Crystal record: HfPtSi (Imm2)

This crystal was built from HfPtSi (F-43m) by relaxing it anew from a structure of space group Imm2.

How was it computed?
VASP relaxed the cell in r2SCAN, with PBE PAW potentials (Si, Hf_pv, Pt), a 450 eV cutoff, Gaussian smearing of 0.1 eV. A copy was also relaxed with PBEsol (VASP) and the machine-learned potential MACE-MPA-0.

Computing times, on virtual CPUs of a shared Intel Xeon server
Method | k-points | One run
r2SCAN (VASP) | 10×10×10 | not given
r2SCAN (GPAW) | 10×10×10 | 3.7 min on 8 CPUs
PBEsol (VASP) | 10×10×10 | not given
HSE06 (VASP) | 5×5×5 | not given
MACE-MPA-0 | n/a | under 1 s on 1 CPU
One run is the wall time to compute the 6-atom cell from scratch, at fixed geometry with those k-points, plus any analysis of its bands, orbitals and charges, which differs between methods.

The density of states is a broadened average over interpolated bands, and can be 20% or more from the value at the Fermi level itself.

Where are the atoms?
The crystal is orthorhombic (Imm2). Its primitive cell in extended XYZ format, in Å:
6
Lattice="-2.0347 3.3671 3.6039 2.0347 -3.3671 3.6039 2.0347 3.3671 -3.6039" pbc="T T T"
Si 0 1.867 2.197
Si 2.035 1.5 -1.407
Hf 0 0 0.001
Hf 2.035 0 3.018
Pt 0 1.391 4.55
Pt 2.035 1.976 0.946

What does the calculation predict?
Property | r2SCAN | PBEsol | MACE-MPA-0
Formation energy (eV/atom) | −1.114 | −1.115 | −1.063
Volume per atom (Å³) | 16.46 | 16.20 | 16.77
Bulk modulus (GPa) | n/a | 198 | 191
Density of states at E_F (states/eV per atom) | 0.49 | 0.50 | n/a
Shear modulus (GPa) | n/a | 88 | 66
Debye temperature from elasticity (K) | n/a | 333 | 291
Highest phonon at Γ (cm⁻¹) | n/a | 403 | 387

It has no band gap in r2SCAN, and the states at the Fermi level are mainly Hf d and Pt d.

What has been measured?
A sample of this composition has been made, with a cell that fits Pnma (quoted by Ackerbauer, 2009).

What is known of its stability?
At 0 K, PBEsol finds no imaginary vibration at the zone centre. In r2SCAN another structure, of space group F-43m, lies 19 meV/atom lower.